Relaxed structures: ReF6

In ReF6, every Re atom was replaced by Mo, Tc or Os. Each began in the structure of ReF6, and the atoms and the lattice relaxed within its symmetry.

ReF6 (P-31m), spin-polarized, relaxed in r2SCAN+D3(BJ) (VASP):
{"group": "P-31m", "cell": {"a": 4.882, "c": 4.592}, "sites": [["F", "6k", 0, 0.3091, 0.2336], ["Re", "1a", 0, 0, 0]]}

ReF6 (P-31m), spin-polarized, relaxed in rev-vdW-DF2 (VASP):
{"group": "P-31m", "cell": {"a": 4.956, "c": 4.642}, "sites": [["F", "6k", 0, 0.3072, 0.2322], ["Re", "1a", 0, 0, 0]]}

ReF6 (P-31m), spin-polarized, relaxed in LDA (SIESTA):
{"group": "P-31m", "cell": {"a": 4.611, "c": 4.326}, "sites": [["F", "6k", 0, 0.3241, 0.2463], ["Re", "1a", 0, 0, 0]]}

MoF6 (P-31m), relaxed in r2SCAN+D3(BJ) (VASP):
{"group": "P-31m", "cell": {"a": 4.886, "c": 4.609}, "sites": [["F", "6k", 0, 0.3065, 0.2307], ["Mo", "1a", 0, 0, 0]]}

MoF6 (P-31m), relaxed in rev-vdW-DF2 (VASP):
{"group": "P-31m", "cell": {"a": 4.978, "c": 4.686}, "sites": [["F", "6k", 0, 0.3026, 0.2282], ["Mo", "1a", 0, 0, 0]]}

MoF6 (P-31m), relaxed in LDA (SIESTA):
{"group": "P-31m", "cell": {"a": 4.634, "c": 4.347}, "sites": [["F", "6k", 0, 0.3218, 0.2447], ["Mo", "1a", 0, 0, 0]]}

TcF6 (P-31m), relaxed in r2SCAN+D3(BJ) (VASP):
{"group": "P-31m", "cell": {"a": 4.841, "c": 4.527}, "sites": [["F", "6k", 0, 0.308, 0.2328], ["Tc", "1a", 0, 0, 0]]}

TcF6 (P-31m), relaxed in rev-vdW-DF2 (VASP):
{"group": "P-31m", "cell": {"a": 4.913, "c": 4.586}, "sites": [["F", "6k", 0, 0.3054, 0.2315], ["Tc", "1a", 0, 0, 0]]}

TcF6 (P-31m), relaxed in LDA (SIESTA):
{"group": "P-31m", "cell": {"a": 4.6, "c": 4.277}, "sites": [["F", "6k", 0, 0.3232, 0.2469], ["Tc", "1a", 0, 0, 0]]}

OsF6 (P-31m), spin-polarized, relaxed in r2SCAN+D3(BJ) (VASP):
{"group": "P-31m", "cell": {"a": 4.858, "c": 4.548}, "sites": [["F", "6k", 0, 0.3108, 0.2361], ["Os", "1a", 0, 0, 0]]}

OsF6 (P-31m), spin-polarized, relaxed in rev-vdW-DF2 (VASP):
{"group": "P-31m", "cell": {"a": 4.928, "c": 4.603}, "sites": [["F", "6k", 0, 0.309, 0.2349], ["Os", "1a", 0, 0, 0]]}

OsF6 (P-31m), spin-polarized, relaxed in LDA (SIESTA):
{"group": "P-31m", "cell": {"a": 4.601, "c": 4.297}, "sites": [["F", "6k", 0, 0.3253, 0.248], ["Os", "1a", 0, 0, 0]]}

MoF6 (P-31m), held on the lattice of ReF6, relaxed in r2SCAN+D3(BJ) (VASP):
{"group": "P-31m", "cell": {"a": 4.88, "c": 4.591}, "sites": [["F", "6k", 0, 0.3069, 0.2315], ["Mo", "1a", 0, 0, 0]]}

MoF6 (P-31m), held on the lattice of ReF6, relaxed in rev-vdW-DF2 (VASP):
{"group": "P-31m", "cell": {"a": 4.956, "c": 4.642}, "sites": [["F", "6k", 0, 0.304, 0.2302], ["Mo", "1a", 0, 0, 0]]}

MoF6 (P-31m), held on the lattice of ReF6, relaxed in LDA (SIESTA):
{"group": "P-31m", "cell": {"a": 4.612, "c": 4.326}, "sites": [["F", "6k", 0, 0.3231, 0.2459], ["Mo", "1a", 0, 0, 0]]}
